TiNb2Mn (Immm)

This crystal was built from HfNb2Mn (Immm) by replacing Hf by Ti.

How was it computed?
Our DFT code relaxed the cell in r2SCAN, with our DFT code's soft PAW datasets, plane waves to 500 eV, Gaussian smearing of 0.1 eV. A copy was also relaxed with the hybrid HSE06 (our DFT code) and PBEsol (our DFT code).

Computing times, on virtual CPUs of a shared Intel Xeon server
Method | k-points | One run
r2SCAN (our DFT code) | 12×12×12 | 99 s on 1 CPU
PBEsol (our DFT code) | 12×12×12 | 65 s on 1 CPU
r2SCAN+rVV10 (VASP) | 12×12×12 | not given
TM (VASP) | 12×12×12 | not given
HSE06 (our DFT code) | 10×10×10 | 53 s on 6 CPUs
RPA@r2SCAN (VASP) | n/a | not given
One run is the wall time to compute the 4-atom cell from scratch, at fixed geometry with those k-points, plus any analysis of its bands, orbitals and charges, which differs between methods. The RPA's time for a cell covers about twenty starts of its program, on the primitive cell and several k-meshes, which count as one run.

The properties listed below are for a state with no moment on Mn. The formation energy's elemental references include antiferromagnetic fcc Mn. HSE06 tends to make a metal's bands too wide and its moments too large, so a GGA is often nearer to measurement. The density of states is a broadened average over interpolated bands, and can be 20% or more from the value at the Fermi level itself.

Where are the atoms?
The crystal is orthorhombic (Immm). Its primitive cell in extended XYZ format, in Å:
4
Lattice="-3.1481 0 0 0 4.4106 0 1.574 -2.2053 -4.5293" pbc="T T T"
Mn -1.574 2.205 0
Nb 0 2.205 -2.109
Nb -1.574 0 -2.42
Ti 0 0 0

What does the calculation predict?
Property | Method and value
Formation energy (eV/atom) | r2SCAN gives 0.022, HSE06 gives 0.312, PBEsol gives −0.079
Volume per atom (Å³) | r2SCAN gives 15.72, HSE06 gives 15.64, PBEsol gives 15.30
Bulk modulus (GPa) | PBEsol gives 184
Density of states at E_F (states/eV per atom) | r2SCAN gives 0.81, HSE06 gives 0.53, PBEsol gives 0.88
Shear modulus (GPa) | PBEsol gives 62
Debye temperature from elasticity (K) | PBEsol gives 379

It has no band gap in r2SCAN, and the states at the Fermi level are mainly Nb d, Mn d and Ti d. It has none in HSE06 either.

What is known of its stability?
At 0 K, r2SCAN finds no imaginary vibration at the zone centre. In r2SCAN it is unstable against its elements. The RPA's numerical error is about 5 meV per atom in a crystal with a clear gap and 15 in one without, or at times three times that, so it doesn't resolve smaller differences. Its formation energies count from magnetic elements whose own energies can be 0.1 to 0.2 eV per atom off. In RPA@r2SCAN (VASP), at the r2SCAN geometry, this crystal's formation energy from the elements is −0.060 eV/atom.